Ti4CuZn (P4/mmm)

This crystal was derived from Ti4NiZn (P4/mmm) by replacing Ni by Cu.

How was it computed?
Structure relaxed by r2SCAN in our DFT code. Relaxed separately: PBEsol (our DFT code).

Computing times, on virtual CPUs of a shared AMD EPYC server
Method | k-points | One run
r2SCAN (our DFT code) | 12×12×4 | 55 s on 1 CPU
PBEsol (our DFT code) | 12×12×4 | 24 s on 1 CPU
LAK (VASP) | 12×12×4 | not given
HSE06 (our DFT code) | 10×10×3 | 37 s on 4 CPUs
One run is the wall time to compute the 6-atom cell from scratch, at fixed geometry with those k-points, plus any analysis of its bands, orbitals and charges, which differs between methods.

The plasma energy is the unscreened one, from the bands' slopes on the Fermi surface, which was sampled on a fine grid of its own, and not on the k-mesh. It is not the plasmon's energy, which is shifted by transitions between bands. Among metals that have been measured, Drude fits to optical data mostly come within 10% of such values for simple and noble metals. They are up to about 40% lower for transition metals and their compounds, and lower still for strongly correlated ones. The mean over directions is a root mean square. The resistivity is only the part that phonons cause in a perfect, ordered crystal, by the Boltzmann equation with harmonic phonons and no thermal expansion. In tests, half of 74 compounds measured 1.1 to 2 times r2SCAN's value, or 1.2 to 2.1 times PBEsol's, in part from their defects. A quarter measured more, carbides often several times as much, and a few about a third less than was computed. The mean over directions is the inverse of the mean conductivity, and is near a polycrystal's value.

What does the calculation predict?
Property | Method and value
Formation energy (eV/atom) | r2SCAN gives −0.156, PBEsol gives −0.145
Volume per atom (Å³) | r2SCAN gives 15.64, PBEsol gives 15.25
Resistivity from phonons at 300 K (mean over directions), in μΩ cm | r2SCAN gives 57.1, PBEsol gives 65.8
Drude plasma energy (mean over directions), in eV | r2SCAN gives 3.04, PBEsol gives 2.94

It has no band gap in r2SCAN, and the states at the Fermi level are mainly Ti d. It has none in HSE06 either.

What is known of its stability?
At 0 K, r2SCAN finds no imaginary vibration in a supercell of 192 atoms.

Where are the atoms?
data_Ti4CuZn
_symmetry_space_group_name_H-M 'P4/mmm'
_symmetry_Int_Tables_number 123
_cell_length_a 2.954
_cell_length_b 2.954
_cell_length_c 10.754
_cell_angle_alpha 90
_cell_angle_beta 90
_cell_angle_gamma 90
loop_
_atom_site_label
_atom_site_fract_x
_atom_site_fract_y
_atom_site_fract_z
Ti1 0 0 0.3336
Ti2 0.5 0.5 0.1582
Cu1 0 0 0
Zn1 0.5 0.5 0.5